Relaxed structures: Nb6WRh

One point defect at a time was put into Nb6WRh: Rh-on-Nb antisite; W vacancy. The perfect cell has 32 atoms. Its lattice was held, and the atoms relaxed.

Nb6WRh (Pm-3), relaxed in r2SCAN:
{"group": "Pm-3", "cell": {"a": 5.181}, "sites": [["Nb", "6g", 0, 0.2496, 0.5], ["Rh", "1b", 0.5, 0.5, 0.5], ["W", "1a", 0, 0, 0]]}

Nb6WRh (Pm-3), relaxed in PBEsol:
{"group": "Pm-3", "cell": {"a": 5.14}, "sites": [["Nb", "6g", 0, 0.2497, 0.5], ["Rh", "1b", 0.5, 0.5, 0.5], ["W", "1a", 0, 0, 0]]}

Nb6WRh (Pm-3), relaxed in r2SCAN+SOC:
{"group": "Pm-3", "cell": {"a": 5.181}, "sites": [["Nb", "6g", 0, 0.2497, 0.5], ["Rh", "1b", 0.5, 0.5, 0.5], ["W", "1a", 0, 0, 0]]}

A neutral Rh-on-Nb antisite in Nb6WRh (Pm-3), 32-atom cell, relaxed in r2SCAN:
{"group": "Imm2", "cell": {"a": 10.362, "b": 10.362, "c": 10.362}, "sites": [["Nb", "2a", 0, 0, 0.1164], ["Nb", "2a", 0, 0, 0.3734], ["Nb", "2a", 0, 0, 0.6271], ["Nb", "2b", 0, 0.5, 0.1247], ["Nb", "2b", 0, 0.5, 0.3742], ["Nb", "2b", 0, 0.5, 0.6246], ["Nb", "2b", 0, 0.5, 0.874], ["Nb", "8e", 0.1249, 0.249, 0.7508], ["Nb", "8e", 0.1259, 0.2502, 0.25], ["Nb", "8e", 0.2478, 0.1248, 0.5012], ["Nb", "8e", 0.248, 0.1248, 0.0013], ["Rh", "2a", 0, 0, 0.8719], ["Rh", "4d", 0, 0.25, 0.5], ["Rh", "4d", 0, 0.2513, 0.0006], ["W", "4c", 0.2469, 0, 0.7497], ["W", "4c", 0.2479, 0, 0.25]]}

A neutral Rh-on-Nb antisite in Nb6WRh (Pm-3), 32-atom cell, relaxed in PBEsol:
{"group": "Imm2", "cell": {"a": 10.281, "b": 10.281, "c": 10.281}, "sites": [["Nb", "2a", 0, 0, 0.1246], ["Nb", "2a", 0, 0, 0.3743], ["Nb", "2a", 0, 0, 0.6244], ["Nb", "2a", 0, 0, 0.8742], ["Nb", "2b", 0, 0.5, 0.1172], ["Nb", "2b", 0, 0.5, 0.3733], ["Nb", "2b", 0, 0.5, 0.6263], ["Nb", "8e", 0.1248, 0.2513, 0.7508], ["Nb", "8e", 0.1257, 0.2497, 0.25], ["Nb", "8e", 0.2479, 0.3753, 0.0014], ["Nb", "8e", 0.2481, 0.3751, 0.5009], ["Rh", "2b", 0, 0.5, 0.8719], ["Rh", "4d", 0, 0.2486, 0.0006], ["Rh", "4d", 0, 0.2499, 0.4998], ["W", "4c", 0.2467, 0.5, 0.7499], ["W", "4c", 0.2482, 0.5, 0.2503]]}

A neutral W vacancy in Nb6WRh (Pm-3), 32-atom cell, relaxed in r2SCAN:
{"group": "Im-3", "cell": {"a": 10.362}, "sites": [["Nb", "24g", 0, 0.1243, 0.2537], ["Nb", "24g", 0, 0.3739, 0.2502], ["Rh", "8c", 0.25, 0.25, 0.25], ["W", "6b", 0, 0, 0.5]]}

A neutral W vacancy in Nb6WRh (Pm-3), 32-atom cell, relaxed in PBEsol:
{"group": "Im-3", "cell": {"a": 10.281}, "sites": [["Nb", "24g", 0, 0.1244, 0.2525], ["Nb", "24g", 0, 0.3741, 0.2501], ["Rh", "8c", 0.25, 0.25, 0.25], ["W", "6b", 0, 0, 0.5]]}

A neutral W vacancy in Nb6WRh (Pm-3), 32-atom cell, relaxed in r2SCAN+SOC:
{"group": "Im-3", "cell": {"a": 10.361}, "sites": [["Nb", "24g", 0, 0.1242, 0.2535], ["Nb", "24g", 0, 0.3739, 0.2505], ["Rh", "8c", 0.25, 0.25, 0.25], ["W", "6b", 0, 0, 0.5]]}
